Computed properties of PbSi5Ge6 (C222)

PbSi5Ge6 was derived from SnSi5Ge6 (C222; itself made from SiGe by substitution) by replacing Sn by Pb.

How was it computed?
The geometry is from r2SCAN (VASP, 500 eV cutoff) under symmetry constraints. Single-point runs followed with the hybrid HSE06 (VASP). Values from PBEsol (GPAW) follow a separate relaxation.

Computing times, on virtual CPUs of a shared Intel Xeon server
Method | k-points | One run
r2SCAN (VASP) | 6×6×6 | not given
r2SCAN (GPAW) | 6×6×6 | 10 min on 8 CPUs
PBEsol (GPAW) | 6×6×6 | 2.6 min on 6 CPUs
LAK (VASP) | 6×6×6 | not given
MN12-SX (VASP) | 3×3×3 | not given
HSE06 (VASP) | 6×6×6 | not given
One run is the wall time to compute the 12-atom cell from scratch, at fixed geometry with those k-points, plus any analysis of its bands, orbitals and charges, which differs between methods. HSE06 (VASP) takes its exact exchange from every second k-point along each axis.

Spin-orbit coupling is left out of the properties listed below, though the crystal holds Pb.

Where are the atoms?
data_PbSi5Ge6
_symmetry_space_group_name_H-M 'C222'
_symmetry_Int_Tables_number 21
_cell_length_a 5.659
_cell_length_b 16.983
_cell_length_c 5.662
_cell_angle_alpha 90
_cell_angle_beta 90
_cell_angle_gamma 90
loop_
_atom_site_label
_atom_site_fract_x
_atom_site_fract_y
_atom_site_fract_z
Si1 0 0.5 0.5
Si2 0 0.3324 0
Si3 0 0.1711 0.5
Ge1 0.2672 0.0899 0.7304
Ge2 0.25 0.25 0.2404
Pb1 0 0 0

Si has 4 Ge at 2.40 to 2.44 Å.

What does the calculation predict?
Property | r2SCAN | HSE06 | PBEsol
Band gap (eV) | 0.42 | 0.76 | 0.19
Formation energy (eV/atom) | 0.092 | n/a | 0.098
Volume per atom (Å³) | 22.67 | n/a | 22.75
Harmonic-mean electron mass (m_e) | 0.271 | n/a | n/a
Harmonic-mean hole mass (m_e) | 0.12 | n/a | n/a

In r2SCAN the gap is direct; the valence edge is mainly Ge p and Si p. The tight-binding model GFN1-xTB disagrees on the volume per atom, giving 24.40 Å³.

What is known of its stability?
At 0 K, the machine-learned potential PET-OMat-S finds no imaginary vibration in a supercell of 24 atoms. In r2SCAN it is unstable against its elements.